Relaxed structures from a DFT study of La on Si's site in ZrSiO4 (I41/amd)

They can include metastable forms and reference structures, such as a clean host or a free molecule. Learned potentials proposed many of the starting structures, and made any amorphous part.

A periodic cell (LaO64Si15Zr16, charge -1), relaxed in HSE06:
96
Lattice="6.6226 -6.6226 5.988 6.6226 6.6226 5.988 -6.6226 -6.6226 5.988" pbc="T T T"
O 1.2 -1.609 2.648
O -1.239 -1.594 2.712
Si 0.009 -1.653 3.744
Zr 3.158 1.654 3.778
O 3.319 -2.862 4.168
O 3.299 -0.439 4.184
O 0.007 -2.912 4.783
O 0.138 -0.534 4.915
Zr -0.001 -4.976 5.235
Si 3.332 -1.66 5.244
O -4.439 -5.103 5.552
O -2.062 -4.98 5.688
O 2.109 -4.956 5.677
O 4.574 -4.891 5.735
O 4.514 1.662 5.668
O 2.087 1.637 5.784
O 4.556 -1.664 6.302
O 2.142 -1.719 6.351
Zr 6.693 -1.578 6.529
O 7.138 -3.507 6.641
Si -3.321 -4.979 6.727
Zr 0.023 -1.703 6.726
Zr 6.621 5.099 6.687
Si 3.308 -4.994 6.754
Si 3.337 1.647 6.777
O 6.641 -6.182 6.899
O 0.01 -6.185 7.131
O 0.012 -3.772 7.137
O 6.6 0.465 7.154
O 6.599 2.904 7.174
O -3.371 -6.173 7.82
O 3.319 -6.224 7.794
O -3.377 -3.732 7.758
O 3.375 0.412 7.83
O 3.357 2.862 7.848
O 3.447 -3.809 7.878
Zr 3.306 -8.289 8.227
Zr -3.348 -8.247 8.231
Si -0.037 -4.981 8.23
La 6.037 -4.432 8.214
Zr 3.324 -1.673 8.229
Si 6.628 1.683 8.229
O 1.196 -8.236 8.558
O -1.254 -8.15 8.555
O 5.463 -1.818 8.579
O -1.212 -1.715 8.608
O 1.239 -1.723 8.627
O 7.878 -1.653 8.67
O -1.259 -4.951 9.284
O 1.18 -4.958 9.307
O 5.42 1.642 9.322
O 7.833 1.635 9.328
O 7.817 -4.975 9.548
Si -0.034 -8.191 9.607
Si 0.003 -1.691 9.679
Si 6.645 -1.666 9.704
Zr 3.353 1.628 9.729
O 5.153 -5.487 9.84
Zr 9.938 1.671 9.77
Zr 3.217 -5.04 9.942
O 3.16 -7.129 10.131
O 9.944 -2.868 10.135
O 3.374 -0.491 10.108
O 3.302 -9.537 10.182
O 3.315 -2.905 10.156
O 9.976 -0.426 10.186
O -0.114 -9.438 10.572
O 0.013 -7 10.723
O 6.545 -2.92 10.737
O 0.006 -0.439 10.669
O -0.009 -2.869 10.788
O 6.595 -0.462 10.779
Zr 0.098 -11.572 11.122
Si 3.327 -8.299 11.223
Zr -0.076 -4.906 11.223
Si 3.313 -1.681 11.214
Si 9.941 -1.667 11.223
Zr 6.597 -5.064 11.322
O 2.021 -4.99 11.729
O 4.459 -4.835 11.881
O 4.566 -8.272 12.262
O 2.159 -8.135 12.317
O 2.09 -1.653 12.272
O 4.511 -1.667 12.295
O 8.701 -1.692 12.261
O 11.142 -1.677 12.312
Zr 6.602 -1.667 12.679
Si 3.213 -4.935 12.844
O 6.608 -6.218 13.191
O 6.616 -3.738 13.16
O 3.267 -6.167 13.889
O 3.165 -3.719 13.9
Zr 3.317 -8.278 14.22
Si 6.61 -4.962 14.217
O 7.868 -4.967 15.242
O 5.388 -4.96 15.278

A periodic cell (LaO64Si15Zr16, net moment 1 μB), relaxed in HSE06:
96
Lattice="6.6226 -6.6226 5.988 6.6226 6.6226 5.988 -6.6226 -6.6226 5.988" pbc="T T T"
O -1.229 -1.587 2.696
O 1.209 -1.614 2.654
Si 0.008 -1.647 3.741
Zr 3.184 1.648 3.775
O 3.319 -2.871 4.161
O 3.308 -0.443 4.183
O 0.005 -2.9 4.787
O 0.087 -0.513 4.906
Zr -0.003 -4.971 5.236
Si 3.329 -1.667 5.239
O -4.461 -5.061 5.565
O -2.075 -4.979 5.684
O 2.106 -4.953 5.671
O 4.576 -4.901 5.732
O 4.52 1.661 5.671
O 2.101 1.642 5.795
O 2.136 -1.708 6.343
O 4.557 -1.668 6.3
Zr 6.663 -1.5 6.587
Si -3.327 -4.982 6.73
Si 3.306 -4.99 6.746
O 7.102 -3.528 6.709
Zr 0.009 -1.703 6.716
Zr 6.623 5.086 6.696
Si 3.352 1.65 6.789
O 6.643 -6.182 6.901
O -0.008 -6.19 7.138
O -0.006 -3.774 7.13
O 6.596 0.489 7.162
O 6.598 2.917 7.17
O -3.361 -6.183 7.817
O 3.294 -6.205 7.808
O -3.386 -3.744 7.775
O 3.386 0.414 7.838
O 3.448 -3.803 7.873
O 3.364 2.865 7.854
Zr -3.339 -8.258 8.23
Zr 3.314 -8.286 8.228
Si -0.063 -4.979 8.22
La 6.081 -4.437 8.226
Zr 3.312 -1.664 8.229
Si 6.628 1.711 8.239
O -1.237 -8.201 8.589
O 1.207 -8.234 8.584
O 5.453 -1.803 8.586
O -1.216 -1.717 8.605
O 1.235 -1.737 8.622
O 7.855 -1.643 8.652
O -1.269 -4.948 9.289
O 1.159 -4.948 9.297
O 5.422 1.656 9.329
O 7.839 1.656 9.321
Si -0.014 -8.219 9.644
O 7.828 -4.992 9.558
Si -0.001 -1.704 9.671
Si 6.639 -1.658 9.713
Zr 3.352 1.64 9.743
O 5.177 -5.451 9.752
Zr 9.932 1.666 9.752
Zr 3.147 -5.014 9.873
O 3.205 -7.093 10.147
O 9.934 -2.868 10.138
O 3.358 -0.488 10.116
O 3.306 -9.513 10.166
O 3.317 -2.908 10.159
O 9.965 -0.427 10.175
O -0.041 -9.453 10.648
O 0.003 -7.002 10.742
O 6.551 -2.927 10.729
O 0.006 -0.452 10.664
O -0.012 -2.872 10.788
O 6.599 -0.458 10.787
Zr 0.071 -11.636 11.114
Si 3.316 -8.289 11.224
Zr -0.081 -4.894 11.224
Si 3.316 -1.68 11.22
Si 9.935 -1.663 11.223
Zr 6.662 -5.046 11.335
O 2.028 -4.978 11.705
O 4.479 -4.93 11.801
O 4.54 -8.279 12.281
O 2.12 -8.179 12.3
O 2.092 -1.659 12.276
O 4.519 -1.671 12.299
O 8.699 -1.69 12.271
O 11.139 -1.664 12.309
Zr 6.606 -1.66 12.696
Si 3.245 -4.959 12.803
O 6.628 -6.221 13.189
O 6.621 -3.749 13.155
O 3.261 -6.181 13.864
O 3.225 -3.737 13.859
Zr 3.312 -8.288 14.219
Si 6.619 -4.97 14.217
O 7.869 -4.979 15.247
O 5.398 -4.97 15.28

A periodic cell (LaO64Si15Zr16, charge +3, net moment 2 μB), relaxed in DD-RSH-CAM:
96
Lattice="6.6226 -6.6226 5.988 6.6226 6.6226 5.988 -6.6226 -6.6226 5.988" pbc="T T T"
O 1.174 -1.597 2.64
O -1.211 -1.704 2.655
O 1.422 1.039 3.686
Si -0.016 -1.664 3.75
Zr 3.557 1.563 3.888
O 3.287 -2.89 4.141
O 3.337 -0.482 4.178
O 0.01 -2.89 4.8
O -0.056 -0.49 4.881
Zr 0.016 -4.952 5.225
Si 3.262 -1.697 5.233
O 4.488 -5.067 5.594
O -2.191 -4.97 5.619
O 2.087 -4.96 5.643
O 4.616 1.637 5.713
O 2.179 1.664 5.777
O -4.758 -5.005 6.013
O 2.067 -1.686 6.324
O 4.473 -1.604 6.282
Zr 6.526 -1.517 6.532
Si 3.307 -4.994 6.71
O 6.257 -3.568 6.739
Si -3.31 -5.033 6.761
Zr -0.005 -1.676 6.77
Si 3.398 1.65 6.798
Zr 6.608 4.824 6.754
O -0.008 -6.139 7.118
O -0.011 -3.737 7.144
O 6.666 0.474 7.119
O 6.671 2.849 7.158
O -3.217 -6.213 7.847
O 3.227 -6.191 7.798
O 3.355 -3.787 7.794
O -3.348 -3.809 7.861
O 3.382 0.44 7.856
O 3.41 2.86 7.852
O 5.794 -5.844 8.066
Zr -3.307 -8.308 8.205
Zr 3.303 -8.284 8.219
Si 0.035 -4.944 8.199
Zr 3.294 -1.67 8.239
Si 6.655 1.631 8.235
La 7.506 -4.083 8.285
O -1.213 -8.186 8.562
O 1.213 -8.16 8.559
O 7.807 -1.701 8.604
O 5.391 -1.623 8.615
O -1.199 -1.601 8.704
O 1.2 -1.6 8.7
O 5.422 -5.249 9.14
O -1.131 -4.932 9.316
O 1.231 -4.936 9.284
O 5.451 1.63 9.308
O 7.852 1.62 9.303
Si 0.003 -8.155 9.606
Zr 3.239 -4.998 9.691
Si 6.579 -1.641 9.691
Zr 3.368 1.643 9.69
Zr 9.92 1.636 9.708
Si 0.009 -1.565 9.796
O 3.309 -7.096 10.147
O 3.304 -2.881 10.119
O 9.91 -2.926 10.141
O 9.91 -0.49 10.116
O 3.267 -9.522 10.158
O 3.274 -0.44 10.173
O 6.668 -3.05 10.528
O 0.021 -9.381 10.605
O -0.015 -6.976 10.719
O 0.013 -2.834 10.823
O 6.617 -0.508 10.816
O -0.014 -0.398 10.95
Zr -0.084 -11.41 11.075
Si 3.29 -8.311 11.227
Zr 0.093 -4.917 11.218
Si 3.3 -1.678 11.213
Si 9.921 -1.698 11.207
Zr 6.697 -5.054 11.396
O 2.147 -4.969 11.625
O 4.576 -4.975 11.579
O 2.073 -8.315 12.296
O 4.504 -8.313 12.32
O 2.101 -1.677 12.316
O 4.537 -1.71 12.251
O 8.707 -1.709 12.267
O 11.136 -1.675 12.293
Si 3.379 -4.964 12.683
Zr 6.626 -1.61 12.71
O 6.664 -3.736 13.123
O 6.658 -6.16 13.189
O 3.358 -6.176 13.762
O 3.342 -3.769 13.767
Zr 3.376 -8.22 14.208
Si 6.669 -4.919 14.225
O 5.426 -4.914 15.251
O 7.862 -4.922 15.314

A periodic cell (LaO64Si15Zr16, charge +2, net moment 1 μB), relaxed in DD-RSH-CAM:
96
Lattice="6.6226 -6.6226 5.988 6.6226 6.6226 5.988 -6.6226 -6.6226 5.988" pbc="T T T"
O 1.249 -1.655 2.643
O -1.16 -1.413 2.641
Si 0.056 -1.635 3.717
Zr 3.205 1.68 3.736
O 3.37 -2.86 4.149
O 3.32 -0.426 4.149
O 0.001 -2.834 4.781
O 0.02 -0.377 4.757
Zr 0.004 -4.962 5.199
Si 3.345 -1.641 5.214
O -4.483 -4.877 5.607
O 2.138 -4.936 5.641
O -2.096 -4.949 5.657
O 4.627 -4.945 5.747
O 4.588 1.669 5.68
O 2.24 1.693 5.775
O 2.135 -1.651 6.285
O 4.551 -1.63 6.303
Zr 6.693 4.936 6.567
Si -3.324 -4.943 6.725
Si 3.332 -4.933 6.69
Zr 0.006 -1.659 6.688
Zr 6.656 -1.552 6.673
O 6.868 -6.322 6.798
Si 3.455 1.679 6.808
O 6.621 -3.707 7.013
O -0.059 -6.16 7.098
O -0.06 -3.756 7.086
O 6.653 0.482 7.149
O 6.638 2.875 7.14
O -3.367 -6.162 7.779
O 3.383 -6.118 7.819
O 3.408 -3.775 7.831
O -3.371 -3.738 7.795
O 3.42 0.468 7.853
O 3.429 2.895 7.854
Si -0.194 -4.954 8.15
Zr 3.301 -8.29 8.215
Zr -3.293 -8.244 8.206
Zr 3.335 -1.599 8.213
Si 6.665 1.688 8.231
La 5.917 -5.479 8.452
O -1.195 -8.232 8.61
O 1.226 -8.209 8.625
O 1.229 -1.761 8.553
O -1.205 -1.716 8.561
O 7.84 -1.664 8.611
O 5.429 -1.727 8.66
O 1.015 -4.961 9.238
O -1.341 -4.952 9.256
O 5.463 1.685 9.314
O 7.875 1.694 9.295
Zr 2.905 -4.895 9.63
O 7.788 -4.906 9.554
Si 0.014 -1.725 9.61
Si 0.007 -8.252 9.693
Si 6.657 -1.667 9.717
Zr 9.965 1.674 9.711
Zr 3.372 1.692 9.763
O 3.361 -9.407 10.113
O 3.266 -6.978 10.118
O 3.217 -2.842 10.091
O 9.939 -2.84 10.144
O 3.331 -0.43 10.134
O 9.972 -0.415 10.147
O 4.851 -4.815 10.598
O 0.031 -0.494 10.611
O 0.016 -2.91 10.724
O 0.013 -9.454 10.754
O 0.008 -7.024 10.77
O 6.656 -0.426 10.763
O 6.694 -2.83 10.852
Zr 0.099 -11.658 11.126
Si 3.32 -8.2 11.192
Zr -0.087 -4.959 11.22
Si 3.33 -1.654 11.188
Si 9.962 -1.63 11.215
Zr 6.908 -4.907 11.44
O 2.153 -4.914 11.607
O 4.695 -5.243 11.924
O 2.108 -8.23 12.263
O 4.525 -8.212 12.264
O 2.143 -1.701 12.268
O 4.547 -1.679 12.251
O 8.763 -1.618 12.311
O 11.173 -1.641 12.286
Zr 6.634 -1.616 12.697
Si 3.254 -4.972 12.771
O 6.785 -6.191 13.2
O 6.703 -3.734 13.209
O 3.257 -6.17 13.819
O 3.335 -3.746 13.785
Zr 3.313 -8.29 14.2
Si 6.684 -4.972 14.251
O 5.446 -4.989 15.277
O 7.903 -4.945 15.295

A periodic cell (LaO64Si15Zr16, charge +1), relaxed in DD-RSH-CAM:
96
Lattice="6.6226 -6.6226 5.988 6.6226 6.6226 5.988 -6.6226 -6.6226 5.988" pbc="T T T"
O -1.225 -1.634 2.653
O 1.197 -1.481 2.677
Zr 3.716 1.652 3.638
Si -0.028 -1.615 3.733
O 3.285 -2.824 4.142
O 3.386 -0.4 4.132
O 1.766 1.711 4.581
O -0.003 -2.85 4.779
O -0.034 -0.427 4.85
Zr 0.011 -4.966 5.193
Si 3.305 -1.611 5.211
O 4.468 -4.984 5.597
O 4.469 1.66 5.621
O -4.538 -4.952 5.679
O -2.084 -4.972 5.655
O 2.095 -4.963 5.668
O 1.916 1.448 5.947
O 2.096 -1.615 6.28
O 4.502 -1.604 6.286
Zr 6.586 -1.674 6.615
Zr 6.593 5.005 6.635
Si -3.295 -4.969 6.682
Si 3.329 -4.971 6.732
Zr 0 -1.678 6.704
O 6.489 -3.642 6.843
Si 3.375 1.636 6.788
O 6.558 -6.269 6.867
O 0.073 -6.171 7.095
O 0.068 -3.765 7.097
O 6.608 0.451 7.154
O 6.605 2.864 7.153
O 3.356 -6.181 7.795
O -3.386 -6.136 7.819
O -3.379 -3.801 7.822
O 3.372 -3.759 7.794
O 3.346 0.44 7.836
O 3.319 2.862 7.801
Zr -3.329 -8.302 8.22
Zr 3.321 -8.258 8.21
Si 0.196 -4.968 8.155
Zr 3.321 -1.684 8.219
Si 6.588 1.659 8.226
La 7.289 -4.905 8.363
O -1.223 -8.175 8.584
O 1.21 -8.209 8.577
O -1.224 -1.763 8.587
O 1.208 -1.715 8.59
O 5.393 -1.664 8.641
O 7.814 -1.878 8.665
O -1.016 -4.969 9.241
O 1.341 -4.962 9.26
O 5.381 1.66 9.3
O 7.791 1.659 9.316
Si -0.002 -8.209 9.645
O 5.422 -4.98 9.601
Zr 3.402 -4.971 9.746
Si -0.008 -1.718 9.654
Si 6.588 -1.699 9.72
Zr 3.284 1.653 9.73
Zr 9.885 1.657 9.776
O 3.287 -9.493 10.134
O 10.045 -2.901 10.113
O 9.898 -0.486 10.124
O 3.28 -0.442 10.149
O 3.306 -7.067 10.152
O 3.31 -2.87 10.151
O -0.01 -9.439 10.649
O -0.004 -7.016 10.749
O -0.033 -0.486 10.66
O -0.003 -2.91 10.756
O 6.558 -2.886 10.835
O 6.633 -0.461 10.762
Zr -0.082 -11.588 11.172
Si 3.293 -8.285 11.211
Si 3.294 -1.656 11.215
Si 9.939 -1.697 11.195
Zr 0.087 -4.958 11.257
Zr 6.339 -4.982 11.455
O 2.041 -4.967 11.677
O 4.386 -4.967 11.791
O 2.091 -8.269 12.294
O 4.496 -8.299 12.295
O 2.092 -1.675 12.297
O 8.72 -1.726 12.252
O 11.128 -1.681 12.28
O 4.496 -1.639 12.299
Zr 6.623 -1.638 12.683
Si 3.165 -4.968 12.813
O 6.473 -6.204 13.236
O 6.531 -3.749 13.214
O 3.197 -6.186 13.853
O 3.202 -3.752 13.854
Zr 3.3 -8.259 14.208
Si 6.563 -4.97 14.275
O 5.34 -4.952 15.309
O 7.811 -4.978 15.283

A periodic cell (LaO64Si15Zr16, net moment 1 μB), relaxed in DD-RSH-CAM:
96
Lattice="6.6226 -6.6226 5.988 6.6226 6.6226 5.988 -6.6226 -6.6226 5.988" pbc="T T T"
O 1.207 -1.63 2.649
O -1.216 -1.505 2.686
Si 0.014 -1.627 3.733
Zr 3.18 1.656 3.769
O 3.33 -2.863 4.17
O 3.301 -0.444 4.167
O -0.01 -2.872 4.773
O 0.066 -0.473 4.873
Zr -0.023 -4.97 5.205
Si 3.322 -1.654 5.234
O -4.461 -5.005 5.574
O -2.098 -4.971 5.67
O 2.089 -4.97 5.663
O 4.547 -4.935 5.702
O 4.549 1.656 5.682
O 2.173 1.652 5.782
O 2.127 -1.686 6.323
O 4.531 -1.638 6.304
Zr 6.659 -1.642 6.583
Zr 6.642 5.013 6.633
Si -3.336 -4.969 6.728
Si 3.294 -4.971 6.707
Zr 0 -1.678 6.698
O 6.71 -6.273 6.829
O 6.875 -3.591 6.761
Si 3.393 1.653 6.8
O -0.058 -6.168 7.101
O -0.06 -3.767 7.103
O 6.623 0.458 7.151
O 6.623 2.866 7.154
O -3.381 -6.173 7.799
O 3.381 -6.15 7.819
O 3.385 -3.795 7.83
O -3.382 -3.748 7.778
O 3.392 0.433 7.848
O 3.386 2.867 7.853
Zr -3.342 -8.251 8.222
Zr 3.315 -8.294 8.222
Si -0.156 -4.968 8.177
Zr 3.315 -1.65 8.224
Si 6.639 1.662 8.226
La 5.997 -4.811 8.258
O -1.231 -8.189 8.57
O 1.208 -8.169 8.568
O 5.438 -1.873 8.635
O 1.218 -1.76 8.591
O -1.217 -1.723 8.582
O 7.854 -1.656 8.655
O -1.326 -4.963 9.266
O 1.055 -4.962 9.252
O 7.829 1.646 9.323
O 5.431 1.653 9.309
Si -0.012 -8.197 9.623
O 7.803 -4.976 9.579
Si -0.004 -1.72 9.646
Zr 3.003 -4.986 9.721
Si 6.643 -1.69 9.712
Zr 9.932 1.662 9.743
Zr 3.353 1.647 9.754
O 3.327 -9.478 10.139
O 3.184 -7.073 10.116
O 3.234 -2.902 10.136
O 9.929 -2.863 10.145
O 3.352 -0.491 10.12
O 4.976 -5.091 10.205
O 9.969 -0.436 10.161
O -0.017 -9.435 10.604
O 0.011 -0.481 10.635
O -0.005 -7.014 10.739
O -0.011 -2.902 10.757
O 6.646 -2.873 10.825
O 6.59 -0.458 10.759
Zr 0.087 -11.59 11.125
Si 3.307 -8.259 11.2
Zr -0.088 -4.949 11.237
Si 3.309 -1.694 11.204
Si 9.945 -1.655 11.216
Zr 6.751 -4.981 11.408
O 2.138 -4.982 11.648
O 4.692 -4.807 12.131
O 2.122 -8.217 12.282
O 4.524 -8.227 12.257
O 2.105 -1.682 12.272
O 4.51 -1.697 12.277
O 11.145 -1.679 12.297
O 8.737 -1.634 12.287
Zr 6.613 -1.643 12.681
Si 3.243 -4.947 12.823
O 6.711 -6.199 13.211
O 6.752 -3.726 13.216
O 3.232 -6.175 13.854
O 3.171 -3.742 13.877
Zr 3.294 -8.29 14.207
Si 6.658 -4.961 14.245
O 5.415 -4.959 15.267
O 7.883 -4.977 15.287

A periodic cell (LaO64Si15Zr16, charge -1), relaxed in DD-RSH-CAM:
96
Lattice="6.6226 -6.6226 5.988 6.6226 6.6226 5.988 -6.6226 -6.6226 5.988" pbc="T T T"
O -1.227 -1.593 2.707
O 1.197 -1.613 2.655
Si 0.008 -1.654 3.744
Zr 3.17 1.65 3.784
O 3.322 -2.855 4.175
O 3.304 -0.448 4.18
O 0.007 -2.905 4.783
O 0.111 -0.54 4.914
Zr -0.002 -4.974 5.235
Si 3.327 -1.658 5.244
O -4.432 -5.079 5.552
O -2.069 -4.98 5.688
O 2.117 -4.952 5.68
O 4.561 -4.905 5.716
O 4.511 1.658 5.671
O 2.102 1.632 5.791
O 2.145 -1.711 6.347
O 4.546 -1.647 6.298
Zr 6.685 -1.576 6.513
O 7.097 -3.498 6.609
Si -3.32 -4.979 6.726
Zr 0.016 -1.702 6.723
Zr 6.625 5.086 6.68
Si 3.317 -4.991 6.753
Si 3.342 1.646 6.783
O 6.655 -6.193 6.877
O 0.009 -6.171 7.125
O 0.01 -3.776 7.135
O 6.601 0.468 7.159
O 6.599 2.89 7.176
O -3.366 -6.169 7.814
O 3.334 -6.218 7.784
O -3.377 -3.745 7.763
O 3.381 0.423 7.838
O 3.361 2.856 7.85
O 3.462 -3.808 7.865
Zr 3.314 -8.279 8.226
Zr -3.35 -8.245 8.23
Si -0.031 -4.977 8.228
La 6.08 -4.479 8.215
Zr 3.322 -1.672 8.229
Si 6.626 1.677 8.232
O -1.245 -8.141 8.545
O 1.194 -8.214 8.551
O 5.461 -1.828 8.593
O -1.206 -1.717 8.606
O 1.228 -1.733 8.619
O 7.871 -1.672 8.678
O -1.244 -4.952 9.282
O 1.179 -4.957 9.302
O 5.424 1.642 9.322
O 7.82 1.638 9.334
Si -0.031 -8.182 9.593
O 7.827 -4.988 9.57
Si 0.003 -1.697 9.672
Si 6.642 -1.674 9.706
Zr 3.352 1.635 9.733
Zr 9.931 1.668 9.771
O 5.143 -5.443 9.872
Zr 3.217 -5.031 9.959
O 3.176 -7.127 10.139
O 9.948 -2.865 10.14
O 3.365 -0.494 10.111
O 3.306 -9.52 10.174
O 3.298 -2.894 10.161
O 9.97 -0.44 10.185
O -0.108 -9.424 10.548
O 0.009 -7.002 10.713
O 0.016 -0.455 10.661
O -0.008 -2.865 10.785
O 6.559 -2.907 10.755
O 6.595 -0.469 10.776
Zr 0.096 -11.575 11.111
Si 3.325 -8.297 11.223
Zr -0.076 -4.905 11.223
Si 3.31 -1.676 11.215
Si 9.943 -1.67 11.223
Zr 6.6 -5.06 11.331
O 2.022 -4.984 11.739
O 4.443 -4.847 11.907
O 4.549 -8.277 12.27
O 2.157 -8.15 12.309
O 2.099 -1.657 12.276
O 4.505 -1.669 12.288
O 8.714 -1.69 12.263
O 11.139 -1.68 12.307
Zr 6.605 -1.66 12.676
Si 3.203 -4.938 12.86
O 6.611 -6.205 13.189
O 6.618 -3.746 13.16
O 3.242 -6.165 13.898
O 3.158 -3.726 13.909
Zr 3.306 -8.286 14.221
Si 6.608 -4.961 14.217
O 7.855 -4.967 15.243
O 5.396 -4.966 15.277

A periodic cell (LaO64Si15Zr16, net moment 1 μB), relaxed in DD-RSH-CAM:
96
Lattice="6.6226 -6.6226 5.988 6.6226 6.6226 5.988 -6.6226 -6.6226 5.988" pbc="T T T"
O -1.219 -1.586 2.695
O 1.203 -1.617 2.659
Si 0.009 -1.647 3.743
Zr 3.193 1.647 3.78
O 3.323 -2.863 4.165
O 3.31 -0.45 4.18
O 0.003 -2.892 4.788
O 0.075 -0.518 4.905
Zr -0.005 -4.969 5.235
Si 3.328 -1.664 5.239
O -4.455 -5.049 5.565
O -2.082 -4.977 5.684
O 2.114 -4.952 5.675
O 4.564 -4.912 5.72
O 4.518 1.659 5.675
O 2.115 1.636 5.801
O 2.144 -1.704 6.341
O 4.55 -1.653 6.297
Zr 6.661 -1.496 6.573
Si -3.327 -4.982 6.729
Si 3.312 -4.989 6.745
O 7.054 -3.532 6.681
Zr 0.006 -1.701 6.714
Zr 6.625 5.078 6.691
Si 3.357 1.649 6.793
O 6.644 -6.189 6.883
O -0.009 -6.179 7.134
O -0.006 -3.779 7.13
O 6.599 0.491 7.167
O 6.598 2.903 7.172
O -3.358 -6.177 7.813
O 3.31 -6.197 7.806
O -3.388 -3.755 7.776
O 3.391 0.425 7.844
O 3.459 -3.807 7.865
O 3.367 2.858 7.856
Zr -3.34 -8.257 8.23
Zr 3.318 -8.281 8.226
Si -0.058 -4.977 8.218
La 6.107 -4.461 8.228
Zr 3.308 -1.659 8.229
Si 6.626 1.705 8.241
O -1.228 -8.194 8.582
O 1.203 -8.219 8.578
O 5.456 -1.812 8.594
O -1.209 -1.719 8.603
O 1.224 -1.742 8.616
O 7.847 -1.66 8.655
O 1.157 -4.95 9.292
O -1.255 -4.949 9.287
O 5.428 1.655 9.329
O 7.827 1.657 9.325
Si -0.013 -8.211 9.635
O 7.836 -4.994 9.576
Si -0.001 -1.708 9.666
Si 6.638 -1.664 9.714
Zr 3.35 1.644 9.745
O 5.18 -5.405 9.781
Zr 9.927 1.664 9.752
Zr 3.141 -5.012 9.886
O 9.937 -2.864 10.142
O 3.354 -0.495 10.118
O 3.308 -9.499 10.162
O 3.213 -7.095 10.151
O 3.302 -2.901 10.162
O 9.959 -0.439 10.175
O -0.037 -9.437 10.633
O 0.002 -7.004 10.737
O 6.561 -2.915 10.741
O 0.012 -0.466 10.658
O -0.011 -2.87 10.784
O 6.6 -0.465 10.784
Zr 0.071 -11.645 11.103
Si 3.314 -8.287 11.224
Zr -0.083 -4.893 11.224
Si 3.313 -1.679 11.22
Si 9.936 -1.664 11.224
Zr 6.673 -5.044 11.347
O 2.03 -4.976 11.71
O 4.463 -4.937 11.814
O 4.526 -8.282 12.285
O 2.122 -8.187 12.296
O 2.099 -1.662 12.279
O 4.512 -1.674 12.294
O 8.71 -1.686 12.272
O 11.136 -1.666 12.305
Zr 6.607 -1.655 12.695
Si 3.238 -4.962 12.812
O 6.631 -6.21 13.188
O 6.626 -3.756 13.158
O 3.246 -6.177 13.869
O 3.22 -3.746 13.865
Zr 3.307 -8.292 14.221
Si 6.619 -4.97 14.218
O 7.858 -4.982 15.249
O 5.405 -4.976 15.278

A periodic cell (LaO64Si15Zr16, charge +2, net moment 1 μB), relaxed in HSE06:
96
Lattice="6.6226 -6.6226 5.988 6.6226 6.6226 5.988 -6.6226 -6.6226 5.988" pbc="T T T"
O 1.255 -1.664 2.641
O -1.164 -1.419 2.632
Si 0.056 -1.634 3.718
Zr 3.2 1.681 3.732
O 3.317 -0.418 4.148
O 3.372 -2.868 4.15
O -0.002 -2.841 4.781
O 0.019 -0.366 4.757
Zr 0.006 -4.962 5.198
Si 3.345 -1.64 5.214
O -4.483 -4.862 5.604
O 2.129 -4.935 5.637
O -2.084 -4.951 5.659
O 4.588 1.669 5.67
O 4.639 -4.947 5.754
O 2.229 1.69 5.763
O 2.126 -1.651 6.286
O 4.557 -1.633 6.306
Zr 6.695 4.935 6.58
Si -3.321 -4.941 6.725
Si 3.327 -4.931 6.687
Zr 0.007 -1.658 6.688
Zr 6.657 -1.56 6.681
O 6.907 -6.318 6.818
Si 3.453 1.679 6.801
O 6.622 -3.702 7.017
O -0.058 -6.168 7.098
O -0.057 -3.748 7.089
O 6.654 0.474 7.15
O 6.636 2.882 7.139
O -3.368 -6.17 7.777
O 3.368 -6.125 7.816
O 3.404 -3.767 7.83
O -3.361 -3.73 7.797
O 3.416 0.462 7.849
O 3.428 2.902 7.847
Zr 3.305 -8.29 8.215
Zr -3.292 -8.244 8.205
Si -0.201 -4.955 8.15
Zr 3.334 -1.599 8.214
Si 6.665 1.687 8.23
La 5.898 -5.469 8.451
O -1.201 -8.238 8.613
O 1.235 -8.213 8.629
O 1.236 -1.76 8.56
O -1.212 -1.712 8.567
O 7.845 -1.673 8.608
O 5.423 -1.733 8.66
O 1.015 -4.968 9.243
O -1.352 -4.954 9.259
O 5.455 1.683 9.313
O 7.883 1.695 9.294
O 7.78 -4.892 9.528
Zr 2.903 -4.895 9.624
Si 0.014 -1.722 9.62
Si 0.007 -8.256 9.697
Si 6.658 -1.672 9.719
Zr 9.967 1.676 9.709
Zr 3.373 1.695 9.761
O 3.369 -9.413 10.112
O 3.271 -6.969 10.115
O 3.216 -2.849 10.089
O 9.94 -2.847 10.145
O 3.329 -0.42 10.136
O 9.972 -0.406 10.145
O 4.851 -4.811 10.585
O 0.028 -0.483 10.624
O 0.015 -2.915 10.731
O 0.013 -9.47 10.759
O 0.008 -7.024 10.773
O 6.661 -0.421 10.761
O 6.694 -2.841 10.857
Zr 0.108 -11.652 11.135
Si 3.324 -8.198 11.192
Zr -0.086 -4.963 11.22
Si 3.332 -1.654 11.188
Si 9.963 -1.628 11.215
Zr 6.897 -4.908 11.427
O 2.139 -4.913 11.604
O 4.701 -5.241 11.923
O 2.104 -8.232 12.263
O 4.536 -8.207 12.267
O 2.139 -1.708 12.272
O 4.557 -1.681 12.251
O 8.757 -1.617 12.312
O 11.181 -1.632 12.288
Zr 6.636 -1.62 12.699
Si 3.248 -4.969 12.768
O 6.787 -6.2 13.201
O 6.703 -3.728 13.209
O 3.255 -6.177 13.815
O 3.337 -3.738 13.784
Zr 3.315 -8.289 14.2
Si 6.684 -4.972 14.253
O 5.437 -4.989 15.278
O 7.914 -4.942 15.293
